Relaxed structures: TiRu2Ni2Al3

In TiRu2Ni2Al3, one Ti atom in 4 was replaced by Sc or Mo. All runs used one cell of 32 atoms, in which the atoms and the lattice relaxed.

TiRu2Ni2Al3 (Cm), relaxed in r2SCAN:
{"group": "Cm", "cell": {"a": 5.755, "b": 11.876, "c": 3.021, "beta": 90.01}, "sites": [["Al", "2a", 0.492, 0, 0.9999], ["Al", "4b", 0.0015, 0.249, 0], ["Ni", "4b", 0.2524, 0.1267, 0.5], ["Ru", "4b", 0.2515, 0.3737, 0.5], ["Ti", "2a", 0.4973, 0.5, 0.0001]]}

TiRu2Ni2Al3 (started in Cm), relaxed in PBEsol (doubtful: it relaxed to a cell whose proportions differ from the given one's by over 8%):
{"group": "Amm2", "cell": {"a": 3.011, "b": 11.874, "c": 5.731}, "sites": [["Al", "2a", 0, 0, 0.5091], ["Al", "4d", 0, 0.2486, 0.9981], ["Ni", "4e", 0.5, 0.1271, 0.7474], ["Ru", "4e", 0.5, 0.1259, 0.2485], ["Ti", "2a", 0, 0, 0.0031]]}

TiRu2Ni2Al3 (Cm), relaxed in r2SCAN+rVV10+SOC:
{"group": "Cm", "cell": {"a": 5.743, "b": 11.845, "c": 3.015, "beta": 90.01}, "sites": [["Al", "2a", 0.4919, 0, 0], ["Al", "4b", 0.0015, 0.2491, 0], ["Ni", "4b", 0.2523, 0.1266, 0.5], ["Ru", "4b", 0.2515, 0.3737, 0.4999], ["Ti", "2a", 0.4977, 0.5, 0]]}

TiRu2Ni2Al3 (started in Cm), relaxed in HSE06:
{"group": "Amm2", "cell": {"a": 2.999, "b": 11.961, "c": 5.72}, "sites": [["Al", "2a", 0, 0, 0.4921], ["Al", "4d", 0, 0.2486, 0.0016], ["Ni", "4e", 0.5, 0.1288, 0.2525], ["Ru", "4e", 0.5, 0.1253, 0.7522], ["Ti", "2a", 0, 0, 0.9953]]}

TiRu2Ni2Al3 (started in Cm), relaxed in HISS:
{"group": "Amm2", "cell": {"a": 2.991, "b": 11.894, "c": 5.706}, "sites": [["Al", "2a", 0, 0, 0.4927], ["Al", "4d", 0, 0.2488, 0.0013], ["Ni", "4e", 0.5, 0.1289, 0.2522], ["Ru", "4e", 0.5, 0.1253, 0.7524], ["Ti", "2a", 0, 0, 0.9954]]}

Sc substituting for Ti in TiRu2Ni2Al3 (Cm), 1 in 4, relaxed in r2SCAN:
32
Lattice="-3.0471 5.8955 -2.8973 3.0471 5.8955 2.8973 6.095 0 -5.7955" pbc="T T T"
Sc 3.043 5.895 -8.67
Al 3.043 5.895 -5.802
Ru 7.593 4.37 -4.366
Ru 7.593 7.421 -4.366
Ni 4.521 1.505 -4.306
Ru 1.528 4.396 -4.336
Ru 4.567 4.396 -4.337
Ru 1.528 7.395 -4.336
Ru 4.567 7.395 -4.337
Ni 4.521 10.286 -4.306
Al 6.09 2.948 -2.898
Al 0.005 2.954 -2.895
Al 3.046 2.967 -2.884
Ti 0.005 5.895 -2.931
Ti 3.052 5.895 -2.916
Ti 6.09 5.895 -2.934
Al 0.005 8.837 -2.895
Al 3.046 8.824 -2.884
Al 6.09 8.843 -2.898
Ru 1.549 1.525 -1.467
Ru 1.549 10.266 -1.467
Ni -1.481 4.406 -1.409
Ni 1.527 4.438 -1.443
Ni 4.575 4.424 -1.443
Ni -1.481 7.385 -1.409
Ni 1.527 7.353 -1.443
Ni 4.575 7.367 -1.443
Al 0.001 2.939 -0.001
Al 0.002 5.895 -0.039
Al 3.052 5.895 -0.029
Al 6.093 5.895 -0.042
Al 0.001 8.852 -0.001

Sc substituting for Ti in TiRu2Ni2Al3 (Cm), 1 in 4, relaxed in PBEsol (doubtful: it relaxed to a cell whose proportions differ from the given one's by over 8%):
32
Lattice="-3.0338 5.9015 -2.884 3.0338 5.9015 2.884 6.0672 0 -5.7675" pbc="T T T"
Sc 3.028 5.902 -8.63
Ni 4.591 4.4 -7.168
Ni 4.591 7.403 -7.168
Al 6.068 2.933 -5.764
Al 3.029 5.902 -5.783
Al 6.068 8.87 -5.764
Ni 4.502 1.516 -4.284
Ru 1.521 4.407 -4.315
Ru 4.546 4.407 -4.316
Ru 7.558 4.381 -4.345
Ru 1.521 7.396 -4.315
Ru 4.546 7.396 -4.316
Ru 7.558 7.422 -4.345
Ni 4.502 10.287 -4.284
Al 0.005 2.962 -2.879
Al 3.032 2.976 -2.867
Al 6.063 2.958 -2.88
Ti 0.003 5.902 -2.92
Ti 3.039 5.902 -2.904
Ti 6.064 5.902 -2.922
Al 0.005 8.841 -2.879
Al 3.032 8.827 -2.867
Al 6.063 8.845 -2.88
Ru 1.542 1.52 -1.459
Ru 1.542 10.283 -1.459
Ni 1.519 4.435 -1.435
Ni 4.556 4.421 -1.435
Ni 1.519 7.368 -1.435
Ni 4.556 7.382 -1.435
Al 0.001 5.902 -0.047
Al 3.039 5.902 -0.035
Al 6.067 5.902 -0.049

Sc substituting for Ti in TiRu2Ni2Al3 (Cm), 1 in 4, relaxed in r2SCAN+rVV10+SOC:
32
Lattice="-3.0438 5.8729 -2.8917 3.0438 5.8729 2.8917 6.0883 0 -5.7843" pbc="T T T"
Sc 3.04 5.873 -8.652
Al 3.04 5.873 -5.792
Ru 7.585 4.353 -4.357
Ru 7.585 7.393 -4.357
Ni 4.516 1.495 -4.299
Ru 1.526 4.378 -4.328
Ru 4.562 4.378 -4.329
Ru 1.526 7.368 -4.328
Ru 4.562 7.368 -4.329
Ni 4.516 10.251 -4.299
Al 0.005 2.941 -2.89
Al 6.084 2.936 -2.893
Al 3.043 2.954 -2.879
Ti 0.005 5.873 -2.923
Ti 3.049 5.873 -2.908
Ti 6.084 5.873 -2.925
Al 0.005 8.804 -2.89
Al 3.043 8.792 -2.879
Al 6.084 8.81 -2.893
Ru 1.547 1.52 -1.463
Ru 1.547 10.226 -1.463
Ni -1.479 4.392 -1.407
Ni 1.525 4.424 -1.44
Ni 4.571 4.411 -1.441
Ni 1.525 7.322 -1.44
Ni 4.571 7.335 -1.441
Ni -1.479 7.353 -1.407
Al 0.001 2.929 -0.001
Al 0.002 5.873 -0.039
Al 3.049 5.873 -0.03
Al 6.086 5.873 -0.041
Al 0.001 8.817 -0.001

Sc substituting for Ti in TiRu2Ni2Al3 (Cm), 1 in 4, relaxed in HSE06:
32
Lattice="-3.0604 5.8333 -2.8957 3.0604 5.8333 2.8957 6.1229 0 -5.7937" pbc="T T T"
Sc 3.058 5.833 -8.668
Al 3.06 5.833 -5.785
Ru 7.624 4.315 -4.36
Ru 7.624 7.352 -4.36
Ni 4.536 1.469 -4.306
Ru 1.537 4.342 -4.332
Ru 4.587 4.341 -4.332
Ru 1.537 7.325 -4.332
Ru 4.587 7.326 -4.332
Ni 4.536 10.198 -4.306
Al 0.005 2.918 -2.896
Al 3.06 2.931 -2.887
Al 6.118 2.912 -2.903
Ti 0.007 5.833 -2.941
Ti 3.065 5.833 -2.925
Ti 6.115 5.833 -2.946
Al 0.005 8.748 -2.896
Al 3.06 8.736 -2.887
Al 6.118 8.755 -2.903
Ru 1.559 1.517 -1.464
Ru 1.559 10.149 -1.464
Ni -1.481 4.377 -1.41
Ni 1.536 4.407 -1.445
Ni 4.593 4.395 -1.445
Ni -1.481 7.29 -1.41
Ni 1.536 7.26 -1.445
Ni 4.593 7.271 -1.445
Al 0.003 2.917 -0.008
Al 0.005 5.833 -0.026
Al 3.062 5.833 -0.014
Al 6.117 5.833 -0.028
Al 0.003 8.75 -0.008

Sc substituting for Ti in TiRu2Ni2Al3 (Cm), 1 in 4, relaxed in HISS:
32
Lattice="-3.0532 5.8007 -2.885 3.0532 5.8007 2.885 6.1084 0 -5.7721" pbc="T T T"
Sc 3.052 5.801 -8.631
Al 3.054 5.801 -5.757
Ni 4.523 1.456 -4.291
Ru 1.533 4.314 -4.315
Ru 4.576 4.314 -4.315
Ru 7.606 4.288 -4.342
Ru 1.533 7.287 -4.315
Ru 4.576 7.287 -4.315
Ru 7.606 7.313 -4.342
Ni 4.523 10.145 -4.291
Al 0.004 2.898 -2.887
Al 3.053 2.911 -2.879
Al 6.104 2.891 -2.896
Ti 0.009 5.801 -2.929
Ti 3.057 5.801 -2.911
Ti 6.099 5.801 -2.933
Al 3.053 8.69 -2.879
Al 6.104 8.71 -2.896
Ru 1.556 1.511 -1.457
Ru 1.556 10.09 -1.457
Ni -1.476 4.356 -1.407
Ni 1.534 4.384 -1.442
Ni 4.581 4.374 -1.44
Ni -1.476 7.245 -1.407
Ni 1.534 7.217 -1.442
Ni 4.581 7.228 -1.44
Al 0.002 2.906 -0.012
Al 3.058 2.903 -0.002
Al 0.005 5.801 -0.022
Al 3.054 5.801 -0.01
Al 6.103 5.801 -0.023
Al 0.002 8.695 -0.012

Mo substituting for Ti in TiRu2Ni2Al3 (Cm), 1 in 4, relaxed in r2SCAN:
32
Lattice="-3.0083 6.0148 -2.8626 3.0083 6.0148 2.8626 6.0172 0 -5.7258" pbc="T T T"
Mo 3.016 6.015 -8.563
Ni 4.504 4.427 -7.156
Ni 4.504 7.602 -7.156
Al 3.014 6.015 -5.805
Al 6.015 3.004 -5.717
Al 6.015 9.026 -5.717
Ni 4.527 1.572 -4.287
Ru 1.5 4.503 -4.29
Ru 4.513 4.508 -4.285
Ru 7.527 4.519 -4.274
Ru 1.5 7.527 -4.29
Ru 4.513 7.522 -4.285
Ru 7.527 7.511 -4.274
Ni 4.527 10.458 -4.287
Al 0.002 3.018 -2.858
Al 3.011 3.031 -2.855
Ti 0.012 6.015 -2.871
Ti 3.004 6.015 -2.879
Ti 6.005 6.015 -2.87
Al 0.002 9.012 -2.858
Al 3.011 8.999 -2.855
Al 6.015 3.03 -2.848
Al 6.015 9 -2.848
Ru 1.501 1.502 -1.416
Ni 1.495 4.464 -1.416
Ni 4.518 4.476 -1.409
Ni 1.495 7.566 -1.416
Ni 4.518 7.554 -1.409
Ru 1.501 10.528 -1.416
Al -0.011 6.015 -0.059
Al 3.003 6.015 -0.066
Al 6.027 6.015 -0.055

Mo substituting for Ti in TiRu2Ni2Al3 (Cm), 1 in 4, relaxed in PBEsol (doubtful: it relaxed to a cell whose proportions differ from the given one's by over 8%):
32
Lattice="-2.9987 6.0053 -2.8536 2.9987 6.0053 2.8536 5.9976 0 -5.7076" pbc="T T T"
Mo 3.005 6.005 -8.54
Ni 4.492 4.418 -7.131
Ni 4.492 7.593 -7.131
Al 3.004 6.005 -5.796
Al 5.995 2.994 -5.697
Al 5.995 9.017 -5.697
Ni 4.507 1.573 -4.271
Ru 1.495 4.5 -4.275
Ru 4.498 4.505 -4.272
Ru 7.502 4.514 -4.262
Ru 1.495 7.51 -4.275
Ru 4.498 7.506 -4.272
Ru 7.502 7.496 -4.262
Ni 4.507 10.437 -4.271
Ti 0.01 6.005 -2.864
Ti 2.995 6.005 -2.873
Ti 5.988 6.005 -2.862
Al 0.003 3.016 -2.847
Al 3.002 3.032 -2.842
Al 5.995 3.027 -2.838
Al 0.003 8.995 -2.847
Al 3.002 8.978 -2.842
Al 5.995 8.984 -2.838
Ru 1.497 1.497 -1.412
Ni 1.489 4.457 -1.409
Ni 4.506 4.468 -1.403
Ni 4.506 7.543 -1.403
Ni 1.489 7.553 -1.409
Ru 1.497 10.514 -1.412
Al -0.012 6.005 -0.064
Al 2.994 6.005 -0.069
Al 6.009 6.005 -0.06

Mo substituting for Ti in TiRu2Ni2Al3 (Cm), 1 in 4, relaxed in r2SCAN+rVV10+SOC:
32
Lattice="-3.0017 6.0007 -2.8563 3.0017 6.0007 2.8563 6.0041 0 -5.7133" pbc="T T T"
Mo 3.01 6.001 -8.542
Ni 4.494 4.417 -7.141
Ni 4.494 7.584 -7.141
Al 3.008 6.001 -5.791
Al 6.002 2.998 -5.705
Al 6.002 9.004 -5.705
Ni 4.517 1.567 -4.278
Ru 1.497 4.492 -4.28
Ru 4.503 4.497 -4.276
Ru 7.511 4.508 -4.266
Ru 1.497 7.509 -4.28
Ru 4.503 7.504 -4.276
Ru 7.511 7.493 -4.266
Ni 4.517 10.434 -4.278
Al 0.001 3.01 -2.851
Ti 0.012 6.001 -2.863
Ti 2.997 6.001 -2.87
Ti 5.992 6.001 -2.861
Al 0.001 8.992 -2.851
Al 3.004 3.023 -2.849
Al 6.002 3.022 -2.842
Al 3.004 8.978 -2.849
Al 6.002 8.979 -2.842
Ru 1.498 1.498 -1.413
Ni 1.492 4.453 -1.413
Ni 4.508 4.465 -1.407
Ni 1.492 7.548 -1.413
Ni 4.508 7.536 -1.407
Ru 1.498 10.503 -1.413
Al -0.011 6.001 -0.06
Al 2.996 6.001 -0.067
Al 6.014 6.001 -0.056

Mo substituting for Ti in TiRu2Ni2Al3 (Cm), 1 in 4, relaxed in HSE06:
32
Lattice="-2.991 6.0509 -2.8437 2.991 6.0509 2.8437 5.9831 0 -5.6886" pbc="T T T"
Ni 4.476 4.444 -7.109
Ni 4.476 7.658 -7.109
Al 2.996 6.051 -5.761
Al 5.984 3.018 -5.677
Al 5.984 9.084 -5.677
Ni 4.502 1.592 -4.26
Ru 1.491 4.541 -4.259
Ru 4.487 4.543 -4.256
Ru 1.491 7.56 -4.259
Ru 4.487 7.559 -4.256
Ni 4.502 10.51 -4.26
Ru 7.489 4.56 -4.238
Ru 7.489 7.542 -4.238
Ti 0.024 6.051 -2.857
Ti 2.985 6.051 -2.872
Ti 5.962 6.051 -2.859
Al 0.003 3.042 -2.839
Al 2.991 3.052 -2.837
Al 5.98 3.053 -2.832
Mo -2.981 6.051 -2.837
Al 2.991 9.05 -2.837
Al 5.98 9.049 -2.832
Al 0.003 9.059 -2.839
Ru 1.49 1.492 -1.397
Ni 1.487 4.459 -1.406
Ni 4.491 4.476 -1.403
Ni 1.487 7.643 -1.406
Ni 4.491 7.626 -1.403
Ru 1.49 10.609 -1.397
Al 0 6.051 -0.055
Al 2.985 6.051 -0.075
Al 5.983 6.051 -0.052

Mo substituting for Ti in TiRu2Ni2Al3 (Cm), 1 in 4, relaxed in HISS:
32
Lattice="-2.9785 6.0215 -2.8363 2.9785 6.0215 2.8363 5.9584 0 -5.6742" pbc="T T T"
Mo 2.99 6.022 -8.497
Ni 4.454 4.419 -7.093
Ni 4.454 7.624 -7.093
Al 5.96 3.006 -5.665
Al 2.983 6.022 -5.738
Al 5.96 9.037 -5.665
Ni 4.488 1.587 -4.25
Ni 4.488 10.456 -4.25
Ru 1.486 4.521 -4.247
Ru 4.468 4.522 -4.244
Ru 7.458 4.539 -4.227
Ru 1.486 7.522 -4.247
Ru 4.468 7.521 -4.244
Ru 7.458 7.504 -4.227
Ti 2.973 6.022 -2.862
Ti 5.936 6.022 -2.851
Al 0.003 3.026 -2.835
Al 2.978 3.033 -2.831
Al 5.956 3.037 -2.827
Ti 0.026 6.022 -2.848
Al 0.003 9.017 -2.835
Al 2.978 9.01 -2.831
Al 5.956 9.006 -2.827
Ru 1.484 1.482 -1.394
Ni 1.48 4.428 -1.405
Ni 4.472 4.451 -1.402
Ni 1.48 7.615 -1.405
Ni 4.472 7.592 -1.402
Ru 1.484 10.561 -1.394
Al 0.004 6.022 -0.051
Al 2.971 6.022 -0.074
Al 5.955 6.022 -0.048
